Relaxed structures: In5GaAs6

In In5GaAs6, every As atom was replaced by N, P or Sb. Each began in the structure of In5GaAs6, and the atoms and the lattice relaxed within its symmetry.

In5GaP6 (Cm), held on the lattice of In5GaAs6, relaxed in PBE:
{"group": "Cm", "cell": {"a": 7.485, "b": 12.97, "c": 7.488, "beta": 109.45}, "sites": [["Ga", "2a", 0.3754, 0.5, 0.6238], ["In", "2a", 0.3757, 0, 0.1249], ["In", "4b", 0.3743, 0.3365, 0.1246], ["In", "4b", 0.3753, 0.167, 0.6261], ["P", "2a", 0.017, 0.5, 0.5056], ["P", "2a", 0.4954, 0.5, 0.9815], ["P", "4b", 0.494, 0.342, 0.5043], ["P", "4b", 0.4995, 0.1679, 0.0021]]}
